Relaxed structures: Ag2CuSnSe4

In Ag2CuSnSe4, one Cu atom in 4 was replaced by Fe, Co or Au. All runs used one cell of 32 atoms, in which the atoms and the lattice relaxed.

Fe substituting for Cu in Ag2CuSnSe4 (I-4), 1 in 4, spin-polarized, relaxed in r2SCAN:
{"group": "I-4", "cell": {"a": 8.469, "c": 22.951}, "sites": [["Ag", "4e", 0, 0, 0.248], ["Ag", "4f", 0, 0.5, 0.0037], ["Ag", "8g", 0.2475, 0.2507, 0.1257], ["Cu", "2a", 0, 0, 0], ["Cu", "2c", 0, 0.5, 0.25], ["Cu", "2d", 0, 0.5, 0.75], ["Fe", "2b", 0, 0, 0.5], ["Se", "8g", 0.003, 0.2652, 0.3081], ["Se", "8g", 0.0041, 0.7682, 0.0589], ["Se", "8g", 0.0054, 0.2687, 0.8099], ["Se", "8g", 0.0065, 0.7655, 0.5592], ["Sn", "8g", 0.2441, 0.7476, 0.1264]]}

Fe substituting for Cu in Ag2CuSnSe4 (I-4), 1 in 4, spin-polarized, relaxed in PBEsol:
{"group": "I-4", "cell": {"a": 8.333, "c": 22.896}, "sites": [["Ag", "4e", 0, 0, 0.2482], ["Ag", "4f", 0, 0.5, 0.0032], ["Ag", "8g", 0.2472, 0.7519, 0.3748], ["Cu", "2a", 0, 0, 0], ["Cu", "2c", 0, 0.5, 0.25], ["Cu", "2d", 0, 0.5, 0.75], ["Fe", "2b", 0, 0, 0.5], ["Se", "8g", 0.0002, 0.2641, 0.3075], ["Se", "8g", 0.001, 0.7328, 0.8092], ["Se", "8g", 0.0018, 0.2325, 0.0586], ["Se", "8g", 0.0029, 0.7658, 0.5575], ["Sn", "8g", 0.2449, 0.7493, 0.126]]}

Co substituting for Cu in Ag2CuSnSe4 (I-4), 1 in 4, spin-polarized, relaxed in r2SCAN:
{"group": "I-4", "cell": {"a": 8.449, "c": 22.924}, "sites": [["Ag", "4e", 0, 0, 0.2489], ["Ag", "4f", 0, 0.5, 0.0031], ["Ag", "8g", 0.2478, 0.7507, 0.375], ["Co", "2b", 0, 0, 0.5], ["Cu", "2a", 0, 0, 0], ["Cu", "2c", 0, 0.5, 0.25], ["Cu", "2d", 0, 0.5, 0.75], ["Se", "8g", 0.0033, 0.7684, 0.0594], ["Se", "8g", 0.0036, 0.2678, 0.8095], ["Se", "8g", 0.0042, 0.2658, 0.3084], ["Se", "8g", 0.0062, 0.7655, 0.5584], ["Sn", "8g", 0.2479, 0.7496, 0.1256]]}

Co substituting for Cu in Ag2CuSnSe4 (I-4), 1 in 4, spin-polarized, relaxed in PBEsol:
{"group": "I-4", "cell": {"a": 8.316, "c": 22.861}, "sites": [["Ag", "4e", 0, 0, 0.2475], ["Ag", "4f", 0, 0.5, 0.0015], ["Ag", "8g", 0.2469, 0.7517, 0.3753], ["Co", "2b", 0, 0, 0.5], ["Cu", "2a", 0, 0, 0], ["Cu", "2c", 0, 0.5, 0.25], ["Cu", "2d", 0, 0.5, 0.75], ["Se", "8g", 0.0002, 0.7366, 0.3074], ["Se", "8g", 0.0003, 0.7706, 0.5562], ["Se", "8g", 0.0006, 0.2336, 0.0583], ["Se", "8g", 0.0011, 0.7321, 0.8098], ["Sn", "8g", 0.2482, 0.2517, 0.3747]]}

Au substituting for Cu in Ag2CuSnSe4 (I-4), 1 in 4, relaxed in r2SCAN:
{"group": "I-4", "cell": {"a": 8.439, "c": 23.235}, "sites": [["Ag", "4e", 0, 0, 0.2525], ["Ag", "4f", 0, 0.5, 0.0012], ["Ag", "8g", 0.2413, 0.2486, 0.1271], ["Au", "2b", 0, 0, 0.5], ["Cu", "2a", 0, 0, 0], ["Cu", "2c", 0, 0.5, 0.25], ["Cu", "2d", 0, 0.5, 0.75], ["Se", "8g", 0.0001, 0.7533, 0.5641], ["Se", "8g", 0.0025, 0.2641, 0.8069], ["Se", "8g", 0.0052, 0.2683, 0.3092], ["Se", "8g", 0.0066, 0.7672, 0.059], ["Sn", "8g", 0.2464, 0.248, 0.8732]]}

Au substituting for Cu in Ag2CuSnSe4 (I-4), 1 in 4, relaxed in PBEsol:
{"group": "I-4", "cell": {"a": 8.321, "c": 23.178}, "sites": [["Ag", "4e", 0, 0, 0.2524], ["Ag", "4f", 0, 0.5, 0.001], ["Ag", "8g", 0.2412, 0.2478, 0.127], ["Au", "2b", 0, 0, 0.5], ["Cu", "2a", 0, 0, 0], ["Cu", "2c", 0, 0.5, 0.25], ["Cu", "2d", 0, 0.5, 0.75], ["Se", "8g", 0.0003, 0.2672, 0.3086], ["Se", "8g", 0.001, 0.7369, 0.8063], ["Se", "8g", 0.0024, 0.7659, 0.0582], ["Se", "8g", 0.0039, 0.2477, 0.5634], ["Sn", "8g", 0.247, 0.2477, 0.8732]]}
